Relaxed structures: GaAlAs2

Films of GaAlAs2 with (11-20) faces were cut to different thicknesses. Each has the bulk's composition, and bare surfaces. The in-plane lattice was held at the bulk's, and all atoms relaxed.

GaAlAs2 (P3m1), relaxed in PBEsol (GPAW):
{"group": "P3m1", "cell": {"a": 4.011, "c": 13.196}, "sites": [["Al", "1a", 0, 0, 0.5], ["Al", "1b", "1/3", "2/3", 0.7496], ["As", "1a", 0, 0, 0.1875], ["As", "1a", 0, 0, 0.6871], ["As", "1b", "1/3", "2/3", 0.438], ["As", "1b", "1/3", "2/3", 0.9368], ["Ga", "1a", 0, 0, 0.0004], ["Ga", "1b", "1/3", "2/3", 0.2506]]}

The (11-20) surface of GaAlAs2 (P3m1), 4.0 Å film, relaxed in PBEsol (GPAW):
16
Lattice="13.1959 0 0 0 6.948 0 0 0 15.0003" pbc="T T F"
As 0.961 3.537 6.266
As 7.536 3.549 6.266
As 10.846 5.69 6.265
As 4.248 5.75 6.264
Ga 9.767 3.728 7.203
Al 3.181 3.798 7.209
Al 6.463 5.499 7.21
Ga 13.08 5.505 7.196
Al 3.181 0.324 7.791
Ga 9.767 0.254 7.797
Al 6.463 2.025 7.79
Ga 13.08 2.031 7.804
As 0.961 0.063 8.734
As 7.536 0.075 8.734
As 10.846 2.216 8.736
As 4.248 2.276 8.737

The (11-20) surface of GaAlAs2 (P3m1), 6.0 Å film, relaxed in PBEsol (GPAW):
24
Lattice="13.1959 0 0 0 6.948 0 0 0 17.0005" pbc="T T F"
As 0.856 3.314 6.268
As 7.447 3.329 6.279
As 4.15 5.943 6.274
As 10.751 5.942 6.274
Al 3.138 3.845 6.904
Ga 9.736 3.829 6.895
Al 6.425 5.425 6.91
Ga 13.045 5.43 6.889
As 0.951 0.017 8.5
As 7.513 0.029 8.5
As 4.229 2.298 8.5
As 10.832 2.286 8.5
Ga 0.164 2.425 8.5
Al 6.751 2.441 8.5
Al 3.473 6.834 8.5
Ga 10.042 6.825 8.5
Al 3.138 3.845 10.096
Ga 9.736 3.829 10.105
Al 6.425 5.425 10.09
Ga 13.045 5.43 10.112
As 0.856 3.314 10.732
As 7.447 3.329 10.722
As 4.15 5.943 10.727
As 10.751 5.942 10.726

The (11-20) surface of GaAlAs2 (P3m1), 8.0 Å film, relaxed in PBEsol (GPAW):
32
Lattice="13.1959 0 0 0 6.948 0 0 0 19.0008" pbc="T T F"
As 0.85 3.357 6.269
As 7.433 3.373 6.265
As 4.138 5.902 6.26
As 10.743 5.897 6.273
Ga 9.692 3.842 6.995
Al 3.091 3.873 7.03
Al 6.374 5.401 7.027
Ga 13.005 5.414 6.996
Ga 0.102 2.368 8.404
Al 6.706 2.378 8.391
Al 3.419 6.894 8.389
Ga 9.988 6.886 8.404
As 0.924 0.018 8.52
As 7.491 0.023 8.524
As 4.212 2.301 8.524
As 10.801 2.29 8.521
As 0.924 3.492 10.481
As 7.491 3.497 10.476
As 4.212 5.775 10.476
As 10.801 5.764 10.48
Al 3.419 3.42 10.612
Ga 9.988 3.412 10.596
Ga 0.102 5.842 10.596
Al 6.706 5.852 10.61
Al 3.091 0.399 11.971
Ga 9.692 0.368 12.005
Al 6.374 1.927 11.973
Ga 13.005 1.94 12.005
As 4.138 2.428 12.74
As 10.743 2.423 12.728
As 0.85 6.831 12.732
As 7.433 6.847 12.736

The (11-20) surface of GaAlAs2 (P3m1), 10.0 Å film, relaxed in PBEsol (GPAW):
40
Lattice="13.1959 0 0 0 6.948 0 0 0 21.001" pbc="T T F"
As 0.825 3.345 6.282
As 7.413 3.358 6.284
As 4.115 5.915 6.28
As 10.721 5.911 6.285
Ga 9.673 3.849 6.979
Al 3.07 3.874 7.007
Al 6.356 5.396 7.006
Ga 12.983 5.409 6.979
Ga 0.083 2.373 8.43
Al 6.689 2.378 8.421
Al 3.397 6.892 8.421
Ga 9.975 6.884 8.429
As 0.909 0.029 8.483
As 7.483 0.032 8.477
As 4.201 2.289 8.475
As 10.789 2.283 8.485
As 0.904 3.465 10.501
Al 3.392 3.451 10.501
As 7.473 3.472 10.501
Ga 9.961 3.459 10.501
Ga 0.078 5.803 10.501
As 4.189 5.797 10.501
Al 6.676 5.815 10.501
As 10.786 5.794 10.501
As 0.909 0.029 12.518
As 7.483 0.032 12.524
As 4.201 2.289 12.526
As 10.789 2.283 12.516
Ga 0.083 2.373 12.571
Al 6.689 2.378 12.58
Al 3.397 6.892 12.58
Ga 9.975 6.884 12.572
Ga 9.673 3.849 14.022
Al 3.07 3.874 13.994
Al 6.356 5.396 13.995
Ga 12.983 5.409 14.022
As 0.825 3.345 14.719
As 7.413 3.358 14.717
As 4.115 5.915 14.721
As 10.721 5.911 14.716
